Relaxed structures: CdSnS2

Films of CdSnS2 with (11-20) faces were cut to different thicknesses. Each has the bulk's composition, and bare surfaces. Indices refer to the conventional cell of the ordered crystal (P63mc). The in-plane lattice was held at the bulk's, and all atoms relaxed.

The (11-20) surface of CdSnS2 (P63mc), 4.0 Å film, relaxed in HSE06:
16
Lattice="15.1193 0 0 0 6.9975 0 0 0 14.9879" pbc="T T F"
Sn 12.734 0.268 6.148
Sn 5.174 6.73 6.148
S 2.535 0.174 6.478
S 10.095 6.823 6.478
S 6.248 2.023 6.763
S 13.807 4.974 6.763
Cd 8.722 1.734 7.193
Cd 1.162 5.264 7.193
Cd 1.162 1.765 7.795
Cd 8.722 5.232 7.795
S 13.807 1.476 8.225
S 6.248 5.522 8.225
S 10.095 3.325 8.51
S 2.535 3.673 8.51
Sn 5.174 3.231 8.84
Sn 12.734 3.766 8.84

The (11-20) surface of CdSnS2 (P63mc), 4.0 Å film, relaxed in PBEsol:
16
Lattice="14.8574 0 0 0 6.8864 0 0 0 14.9879" pbc="T T F"
Sn 12.528 0.295 6.158
Sn 5.099 6.592 6.158
S 2.483 0.179 6.429
S 9.911 6.707 6.429
S 6.139 2.034 6.696
S 13.567 4.853 6.696
Cd 8.565 1.715 7.191
Cd 1.137 5.171 7.191
Cd 1.137 1.728 7.797
Cd 8.565 5.158 7.797
S 13.567 1.409 8.291
S 6.139 5.477 8.291
S 9.911 3.264 8.559
S 2.483 3.623 8.559
Sn 5.099 3.148 8.83
Sn 12.528 3.738 8.83

The (11-20) surface of CdSnS2 (P63mc), 4.0 Å film, relaxed in r2SCAN:
16
Lattice="15.161 0 0 0 6.9802 0 0 0 14.9879" pbc="T T F"
Sn 12.763 0.298 6.159
Sn 5.183 6.682 6.159
S 2.558 0.194 6.499
S 10.138 6.786 6.499
S 6.267 2.007 6.737
S 13.847 4.973 6.737
Cd 8.734 1.709 7.187
Cd 1.154 5.271 7.187
Cd 1.154 1.781 7.801
Cd 8.734 5.199 7.801
S 13.847 1.483 8.251
S 6.267 5.498 8.251
S 10.138 3.296 8.489
S 2.558 3.684 8.489
Sn 5.183 3.192 8.829
Sn 12.763 3.788 8.829

The (11-20) surface of CdSnS2 (P63mc), 6.0 Å film, relaxed in HSE06:
24
Lattice="15.1193 0 0 0 6.9975 0 0 0 16.9758" pbc="T T F"
Sn 12.64 0.437 6.208
Sn 5.08 6.561 6.208
S 6.291 1.818 6.381
S 13.85 5.179 6.381
S 2.639 0.533 6.455
S 10.199 6.464 6.455
Cd 8.687 1.382 6.773
Cd 1.128 5.616 6.773
S 13.834 1.494 8.488
Cd 1.53 1.69 8.488
S 9.688 2.892 8.488
Sn 5.15 2.994 8.488
Sn 12.71 4.003 8.488
S 2.129 4.105 8.488
Cd 9.089 5.307 8.488
S 6.275 5.504 8.488
Cd 8.687 1.382 10.202
Cd 1.128 5.616 10.202
S 2.639 0.533 10.52
S 10.199 6.464 10.52
S 6.291 1.818 10.594
S 13.85 5.179 10.594
Sn 12.64 0.437 10.768
Sn 5.08 6.561 10.768

The (11-20) surface of CdSnS2 (P63mc), 6.0 Å film, relaxed in PBEsol:
24
Lattice="14.8574 0 0 0 6.8864 0 0 0 16.9758" pbc="T T F"
Sn 12.393 0.483 6.244
Sn 4.964 6.403 6.244
S 6.19 1.765 6.363
S 13.619 5.121 6.363
S 2.599 0.637 6.466
S 10.027 6.249 6.466
Cd 8.525 1.253 6.834
Cd 1.097 5.633 6.834
S 13.629 1.541 8.488
Cd 1.464 1.751 8.488
S 9.628 2.756 8.488
Sn 5.011 2.864 8.488
Sn 12.44 4.022 8.488
S 2.199 4.13 8.488
Cd 8.893 5.135 8.488
S 6.2 5.345 8.488
Cd 8.525 1.253 10.142
Cd 1.097 5.633 10.142
S 2.599 0.637 10.51
S 10.027 6.249 10.51
S 6.19 1.765 10.613
S 13.619 5.121 10.613
Sn 12.393 0.483 10.732
Sn 4.964 6.403 10.732

The (11-20) surface of CdSnS2 (P63mc), 6.0 Å film, relaxed in r2SCAN:
24
Lattice="15.161 0 0 0 6.9802 0 0 0 16.9758" pbc="T T F"
Sn 12.655 0.466 6.222
Sn 5.074 6.514 6.222
S 6.313 1.78 6.39
S 13.893 5.2 6.39
S 2.66 0.578 6.461
S 10.241 6.403 6.461
Cd 8.698 1.311 6.801
Cd 1.118 5.67 6.801
S 13.893 1.529 8.488
Cd 1.528 1.731 8.488
S 9.734 2.837 8.488
Sn 5.158 2.953 8.488
Sn 12.738 4.028 8.488
S 2.154 4.143 8.488
Cd 9.109 5.249 8.488
S 6.313 5.451 8.488
Cd 8.698 1.311 10.175
Cd 1.118 5.67 10.175
S 2.66 0.578 10.514
S 10.241 6.403 10.514
S 6.313 1.78 10.586
S 13.893 5.2 10.586
Sn 12.655 0.466 10.754
Sn 5.074 6.514 10.754

The (11-20) surface of CdSnS2 (P63mc), 9.9 Å film, relaxed in HSE06:
40
Lattice="15.1193 0 0 0 6.9975 0 0 0 20.9517" pbc="T T F"
Sn 11.462 0.406 6.187
S 2.23 1.445 6.232
S 9.79 5.552 6.232
Sn 3.902 6.591 6.187
S 5.893 1.247 6.707
S 13.453 5.751 6.707
Cd 7.998 0.039 7.166
Cd 0.438 6.959 7.166
S 9.882 1.658 8.141
S 2.322 5.339 8.141
Cd 1.933 2.835 8.407
Cd 9.493 4.162 8.407
S 14.541 2.141 8.507
S 6.981 4.857 8.507
Sn 5.385 2.706 8.712
Sn 12.945 4.292 8.712
Cd 9.639 0.726 10.476
Sn 13.24 1.084 10.476
S 6.857 1.278 10.476
S 2.81 1.656 10.476
S 10.37 5.342 10.476
S 14.416 5.719 10.476
Sn 5.68 5.913 10.476
Cd 2.079 6.271 10.476
Sn 5.385 2.706 12.24
Sn 12.945 4.292 12.24
S 14.541 2.141 12.444
S 6.981 4.857 12.444
Cd 1.933 2.835 12.545
Cd 9.493 4.162 12.545
S 9.882 1.658 12.81
S 2.322 5.339 12.81
Cd 7.998 0.039 13.785
Cd 0.438 6.959 13.785
S 5.893 1.247 14.244
S 13.453 5.751 14.244
S 2.23 1.445 14.72
S 9.79 5.552 14.72
Sn 11.462 0.406 14.764
Sn 3.902 6.591 14.764

The (11-20) surface of CdSnS2 (P63mc), 9.9 Å film, relaxed in PBEsol:
40
Lattice="14.8574 0 0 0 6.8864 0 0 0 20.9517" pbc="T T F"
Sn 11.408 0.486 6.317
S 2.179 1.256 6.271
S 9.608 5.63 6.271
Sn 3.979 6.4 6.317
S 5.754 1.394 6.744
S 13.183 5.492 6.744
Cd 7.876 0.27 7.217
Cd 0.448 6.617 7.217
S 9.767 1.816 8.179
S 2.338 5.071 8.179
Cd 1.861 2.605 8.426
Cd 9.289 4.282 8.426
S 14.231 1.941 8.468
S 6.802 4.945 8.468
Sn 5.226 2.818 8.787
Sn 12.655 4.069 8.787
Cd 9.449 0.879 10.476
Sn 12.936 0.922 10.476
S 6.772 1.379 10.476
S 2.813 1.479 10.476
S 10.242 5.407 10.476
S 14.201 5.508 10.476
Cd 2.02 6.008 10.476
Sn 5.507 5.964 10.476
Sn 5.226 2.818 12.165
Sn 12.655 4.069 12.165
S 14.231 1.941 12.483
Cd 1.861 2.605 12.525
Cd 9.289 4.282 12.525
S 6.802 4.945 12.483
S 9.767 1.816 12.773
S 2.338 5.071 12.773
Cd 7.876 0.27 13.734
Cd 0.448 6.617 13.734
S 5.754 1.394 14.208
S 13.183 5.492 14.208
Sn 11.408 0.486 14.635
Sn 3.979 6.4 14.635
S 2.179 1.256 14.68
S 9.608 5.63 14.68

The (11-20) surface of CdSnS2 (P63mc), 9.9 Å film, relaxed in r2SCAN:
40
Lattice="15.161 0 0 0 6.9802 0 0 0 20.9517" pbc="T T F"
Sn 11.505 0.42 6.199
S 2.249 1.436 6.233
S 9.83 5.544 6.233
Sn 3.925 6.56 6.199
S 5.915 1.243 6.71
S 13.496 5.737 6.71
Cd 8.023 0.035 7.183
Cd 0.443 6.945 7.183
S 9.905 1.665 8.142
S 2.325 5.315 8.142
Cd 1.948 2.813 8.414
Cd 9.529 4.167 8.414
S 14.582 2.129 8.512
S 7.002 4.851 8.512
Sn 5.385 2.718 8.7
Sn 12.966 4.262 8.7
Cd 9.638 0.755 10.476
Sn 13.263 1.058 10.476
S 6.87 1.308 10.476
S 2.812 1.621 10.476
S 10.393 5.359 10.476
S 14.451 5.673 10.476
Sn 5.682 5.922 10.476
Cd 2.057 6.225 10.476
Sn 5.385 2.718 12.251
Sn 12.966 4.262 12.251
S 14.582 2.129 12.44
S 7.002 4.851 12.44
Cd 1.948 2.813 12.538
Cd 9.529 4.167 12.538
S 9.905 1.665 12.809
S 2.325 5.315 12.809
Cd 8.023 0.035 13.768
Cd 0.443 6.945 13.768
S 5.915 1.243 14.242
S 13.496 5.737 14.242
S 2.249 1.436 14.719
S 9.83 5.544 14.719
Sn 11.505 0.42 14.753
Sn 3.925 6.56 14.753
